Relaxed structures: La

The outermost plane of La on both faces of a (10-10) film of La was replaced by Li, Sc or Y. The film has 6 atoms in its cell. They relaxed, at the in-plane lattice that an earlier step gave it.

A (10-10) film of La, about 10 Å thick, relaxed in PBEsol (Quantum ESPRESSO):
6
Lattice="3.6678 0 0 0 5.9659 0 0 0 20.398" pbc="T T F"
La 1.834 4.474 6.588
La 0 1.491 7.68
La 0 4.474 9.632
La 1.834 1.491 10.766
La 1.834 4.474 12.718
La 0 1.491 13.81

A (10-10) film of La, about 10 Å thick, relaxed in LDA (CP2K):
6
Lattice="3.6678 0 0 0 5.9659 0 0 0 20.398" pbc="T T F"
La 1.834 4.474 6.397
La 0 1.491 7.772
La 0 4.474 9.458
La 1.834 1.491 10.94
La 1.834 4.474 12.626
La 0 1.491 14.001

A (10-10) film of La, about 10 Å thick, with Li for the outermost La, relaxed in PBEsol (Quantum ESPRESSO):
6
Lattice="3.6678 0 0 0 5.9659 0 0 0 20.2202" pbc="T T F"
Li 1.834 4.474 6.654
La 0 1.491 7.68
La 0 4.474 9.601
La 1.834 1.491 10.619
La 1.834 4.474 12.54
Li 0 1.491 13.566

A (10-10) film of La, about 10 Å thick, with Sc for the outermost La, relaxed in PBEsol (Quantum ESPRESSO):
6
Lattice="3.6678 0 0 0 5.9659 0 0 0 20.2202" pbc="T T F"
Sc 1.834 4.474 6.99
La 0 1.491 7.502
La 0 4.474 9.725
La 1.834 1.491 10.495
La 1.834 4.474 12.718
Sc 0 1.491 13.23

A (10-10) film of La, about 10 Å thick, with Y for the outermost La, relaxed in PBEsol (Quantum ESPRESSO):
6
Lattice="3.6678 0 0 0 5.9659 0 0 0 20.2202" pbc="T T F"
Y 1.834 4.474 6.717
La 0 1.491 7.594
La 0 4.474 9.725
La 1.834 1.491 10.495
La 1.834 4.474 12.626
Y 0 1.491 13.503

A (10-10) film of La, about 10 Å thick, with Y for the outermost La, relaxed in LDA (CP2K):
6
Lattice="3.6678 0 0 0 5.9659 0 0 0 20.2202" pbc="T T F"
Y 1.834 4.474 6.762
La 0 1.491 7.501
La 0 4.474 9.695
La 1.834 1.491 10.525
La 1.834 4.474 12.719
Y 0 1.491 13.458
